Relaxed structures: BaPbSn2O6

In BaPbSn2O6, every Pb atom was replaced by Ca or Fe. Each began in the structure of BaPbSn2O6, and the atoms and the lattice relaxed within its symmetry.

BaCaSn2O6 (P4/mmm), held on the lattice of BaPbSn2O6, relaxed in PBEsol (Quantum ESPRESSO):
{"group": "P4/mmm", "cell": {"a": 4.103, "c": 8.196}, "sites": [["Ba", "1b", 0, 0, 0.5], ["Ca", "1a", 0, 0, 0], ["O", "1c", 0.5, 0.5, 0], ["O", "1d", 0.5, 0.5, 0.5], ["O", "4i", 0, 0.5, 0.2389], ["Sn", "2h", 0.5, 0.5, 0.2453]]}
